Crystal record: Sr4RhSbO8 (C2/m)

This crystal was modelled from Sr4RhTaO8 (C2/m; itself made from Sr2IrO4 by substitution) by replacing Ta by Sb.

The DFT code relaxed the cell in PBEsol, with the DFT code's soft PAW datasets, plane waves to 420 eV, Gaussian smearing of 0.1 eV. A copy was also relaxed with the machine-learned potential MACE-MPA-0 and r2SCAN.

Computing times, on virtual CPUs of a shared Intel Xeon (Granite Rapids) server
Method | k-points | One run
PBEsol | 8×8×4 | 73 s on 1 CPU
r2SCAN | 8×8×4 | 2.3 min on 2 CPUs
MACE-MPA-0 | n/a | under 1 s on 1 CPU
One run is the wall time to compute the 14-atom cell from scratch, at fixed geometry with those k-points, plus any analysis of its bands, orbitals and charges, which differs between methods.

A machine-learned potential finds that this structure, once disturbed, distorts and gains at least 10 meV per atom. The density of states is a broadened average over interpolated bands, and can be 20% or more from the value at the Fermi level itself. The orbitals' densities at the program's own Fermi level add up to more than the PBEsol density of states. Two such values in three are over 10% too low, and some by half.

Property | Method and value
Band gap (eV) | PBEsol gives 0.00, r2SCAN gives 0.28
Formation energy (eV/atom) | PBEsol gives −2.244, MACE-MPA-0 gives −2.317, r2SCAN gives −2.414
Volume per atom (Å³) | PBEsol gives 14.10, MACE-MPA-0 gives 14.77, r2SCAN gives 14.25
Bulk modulus (GPa) | MACE-MPA-0 gives 105
Density of states within 0.4 eV of E_F (states/eV per atom) | PBEsol gives 0.13

It has no band gap in PBEsol, and the states at the Fermi level are mainly Rh d and O p.

At 0 K, MACE-MPA-0 finds it unstable, with imaginary vibration in a supercell of 56 atoms (down to 89i cm⁻¹).

The crystal is monoclinic (C2/m). Its primitive cell in extended XYZ format, in Å:
14
Lattice="6.5405 -2.0013 -0.0317 6.5405 2.0013 -0.0317 -2.3773 0 7.5499" pbc="T T T"
O 6.54 0 -0.032
O -0.304 0 2.007
O 10.101 0 2.886
O 2.001 0 0.516
O 5.352 0 3.743
O 11.008 0 5.479
O 8.703 0 6.97
O 0.603 0 4.601
Sr 7.785 0 2.157
Sr 4.3 0 1.18
Sr 6.404 0 6.306
Sr 2.919 0 5.33
Rh 0 0 0
Sb -1.189 0 3.775